Relaxed structures: VRuCo2

In VRuCo2, every V atom was replaced by Nb or W. Each began in the structure of VRuCo2, and the atoms and the lattice relaxed within its symmetry.

VRuCo2 (P4/mmm), relaxed in optB88-vdW (VASP):
{"group": "P4/mmm", "cell": {"a": 3.59, "c": 3.65}, "sites": [["Co", "2e", 0, 0.5, 0.5], ["Ru", "1c", 0.5, 0.5, 0], ["V", "1a", 0, 0, 0]]}

VRuCo2 (P4/mmm), relaxed in BEEF-vdW (VASP):
{"group": "P4/mmm", "cell": {"a": 3.605, "c": 3.668}, "sites": [["Co", "2e", 0, 0.5, 0.5], ["Ru", "1c", 0.5, 0.5, 0], ["V", "1a", 0, 0, 0]]}

VRuCo2 (P4/mmm), relaxed in HSE06 (our DFT code):
{"group": "P4/mmm", "cell": {"a": 3.529, "c": 3.642}, "sites": [["Co", "2e", 0, 0.5, 0.5], ["Ru", "1c", 0.5, 0.5, 0], ["V", "1a", 0, 0, 0]]}

VRuCo2 (P4/mmm), relaxed in HSE12s (our DFT code):
{"group": "P4/mmm", "cell": {"a": 3.516, "c": 3.643}, "sites": [["Co", "2e", 0, 0.5, 0.5], ["Ru", "1c", 0.5, 0.5, 0], ["V", "1a", 0, 0, 0]]}

NbRuCo2 (P4/mmm), relaxed in BEEF-vdW (VASP):
{"group": "P4/mmm", "cell": {"a": 3.742, "c": 3.731}, "sites": [["Co", "2e", 0, 0.5, 0.5], ["Nb", "1a", 0, 0, 0], ["Ru", "1c", 0.5, 0.5, 0]]}

NbRuCo2 (P4/mmm), relaxed in HSE06 (our DFT code):
{"group": "P4/mmm", "cell": {"a": 3.669, "c": 3.705}, "sites": [["Co", "2e", 0, 0.5, 0.5], ["Nb", "1a", 0, 0, 0], ["Ru", "1c", 0.5, 0.5, 0]]}

NbRuCo2 (P4/mmm), relaxed in HSE12s (our DFT code):
{"group": "P4/mmm", "cell": {"a": 3.662, "c": 3.703}, "sites": [["Co", "2e", 0, 0.5, 0.5], ["Nb", "1a", 0, 0, 0], ["Ru", "1c", 0.5, 0.5, 0]]}

WRuCo2 (P4/mmm), relaxed in PBEsol (our DFT code):
{"group": "P4/mmm", "cell": {"a": 3.638, "c": 3.669}, "sites": [["Co", "2e", 0, 0.5, 0.5], ["Ru", "1c", 0.5, 0.5, 0], ["W", "1a", 0, 0, 0]]}

WRuCo2 (P4/mmm), relaxed in optB88-vdW (VASP):
{"group": "P4/mmm", "cell": {"a": 3.677, "c": 3.712}, "sites": [["Co", "2e", 0, 0.5, 0.5], ["Ru", "1c", 0.5, 0.5, 0], ["W", "1a", 0, 0, 0]]}

WRuCo2 (P4/mmm), relaxed in BEEF-vdW (VASP):
{"group": "P4/mmm", "cell": {"a": 3.689, "c": 3.723}, "sites": [["Co", "2e", 0, 0.5, 0.5], ["Ru", "1c", 0.5, 0.5, 0], ["W", "1a", 0, 0, 0]]}

WRuCo2 (P4/mmm), relaxed in HSE06 (our DFT code):
{"group": "P4/mmm", "cell": {"a": 3.621, "c": 3.688}, "sites": [["Co", "2e", 0, 0.5, 0.5], ["Ru", "1c", 0.5, 0.5, 0], ["W", "1a", 0, 0, 0]]}

WRuCo2 (P4/mmm), relaxed in HSE12s (our DFT code):
{"group": "P4/mmm", "cell": {"a": 3.619, "c": 3.667}, "sites": [["Co", "2e", 0, 0.5, 0.5], ["Ru", "1c", 0.5, 0.5, 0], ["W", "1a", 0, 0, 0]]}

NbRuCo2 (P4/mmm), held on the lattice of VRuCo2, spin-polarized, relaxed in PBEsol (our DFT code):
{"group": "P4/mmm", "cell": {"a": 3.555, "c": 3.606}, "sites": [["Co", "2e", 0, 0.5, 0.5], ["Nb", "1a", 0, 0, 0], ["Ru", "1c", 0.5, 0.5, 0]]}

NbRuCo2 (P4/mmm), held on the lattice of VRuCo2, spin-polarized, relaxed in BEEF-vdW (VASP):
{"group": "P4/mmm", "cell": {"a": 3.605, "c": 3.668}, "sites": [["Co", "2e", 0, 0.5, 0.5], ["Nb", "1a", 0, 0, 0], ["Ru", "1c", 0.5, 0.5, 0]]}

NbRuCo2 (P4/mmm), held on the lattice of VRuCo2, spin-polarized, relaxed in r2SCAN (our DFT code):
{"group": "P4/mmm", "cell": {"a": 3.563, "c": 3.63}, "sites": [["Co", "2e", 0, 0.5, 0.5], ["Nb", "1a", 0, 0, 0], ["Ru", "1c", 0.5, 0.5, 0]]}

NbRuCo2 (P4/mmm), held on the lattice of VRuCo2, spin-polarized, relaxed in HSE06 (our DFT code) (doubtful):
{"group": "P4/mmm", "cell": {"a": 3.529, "c": 3.642}, "sites": [["Co", "2e", 0, 0.5, 0.5], ["Nb", "1a", 0, 0, 0], ["Ru", "1c", 0.5, 0.5, 0]]}

NbRuCo2 (P4/mmm), held on the lattice of VRuCo2, spin-polarized, relaxed in HSE12s (our DFT code) (doubtful):
{"group": "P4/mmm", "cell": {"a": 3.516, "c": 3.643}, "sites": [["Co", "2e", 0, 0.5, 0.5], ["Nb", "1a", 0, 0, 0], ["Ru", "1c", 0.5, 0.5, 0]]}
